Crystal record: ZrRu2N (P4/nmm)

ZrRu2N was derived from ZrNb2N (P4/nmm) by replacing Nb by Ru.

Structure relaxed by PBEsol in our DFT code. Relaxed separately: the hybrid HSE06 (our DFT code) and the machine-learned potential PET-OMat-S.

Computing times, on virtual CPUs of a shared AMD EPYC server
Method | k-points | One run
PBEsol (our DFT code) | 11×11×3 | 49 s on 1 CPU
r2SCAN (our DFT code) | 11×11×3 | 53 s on 1 CPU
HSE06 (our DFT code) | 9×9×3 | 62 s on 6 CPUs
HSE12s (our DFT code) | 9×9×3 | 3.2 min on 6 CPUs
PET-OMat-S | n/a | under 1 s on 1 CPU
PBEsol+DMFT (w2dynamics) | 14×14×4 | not given
One run is the wall time to compute the 8-atom cell from scratch, at fixed geometry with those k-points, plus any analysis of its bands, orbitals and charges, which differs between methods. DMFT's k-points and times are for primitive cells, which can have fewer atoms, and one run covers its bands and all the iterations of its loop.

A machine-learned potential finds that this structure, once disturbed, distorts and gains at least 121 meV per atom. HSE06 tends to make a metal's bands too wide and its moments too large, so a GGA is often nearer to measurement. The density of states is a broadened average over interpolated bands, and can be 20% or more from the value at the Fermi level itself. The spins were started parallel, and another order may lie lower.

The crystal is tetragonal (P4/nmm). Its primitive cell in extended XYZ format, in Å:
8
Lattice="3.1533 0 0 0 3.1533 0 0 0 10.3957" pbc="T T T"
N 1.577 0 9.401
N 0 1.577 0.995
Zr 1.577 0 1.243
Zr 0 1.577 9.153
Ru 1.577 0 4.61
Ru 0 1.577 5.785
Ru 1.577 0 7.269
Ru 0 1.577 3.127

At 0 K, PBEsol finds it unstable against strain, though HSE06 finds no imaginary vibration at the zone centre.

Property | Method and value
Formation energy (eV/atom) | PBEsol gives −0.688, PET-OMat-S gives −0.658
Spin moment per atom (μB) | PBEsol gives 0.08, HSE06 gives 0.32
Volume per atom (Å³) | PBEsol gives 12.92, PET-OMat-S gives 13.38
Density of states at E_F (states/eV per atom) | PBEsol gives 0.97, HSE06 gives 0.39
Highest phonon at Γ (cm⁻¹) | PBEsol gives 578, PET-OMat-S gives 575

It has no band gap in PBEsol, and the states at the Fermi level are mainly Ru d. It has none in HSE06 or HSE12s either. The hybrid HSE12s in our DFT code disagrees on the spin moment per atom, giving 0.68 μB. VdW-DF2 in the program VASP disagrees on the volume per atom, giving 14.33 Å³. Dynamical mean-field theory (PBEsol+DMFT in w2dynamics; U = 4.8 eV and J = 0.62 eV on Ru d; a static U of 6 eV on N p) describes the paramagnet at 600 K. Such results depend on U and J, and some true Mott insulators stay metals. The paramagnet is a Fermi liquid. It has a mass enhancement of 1.4 and no large unscreened d moment.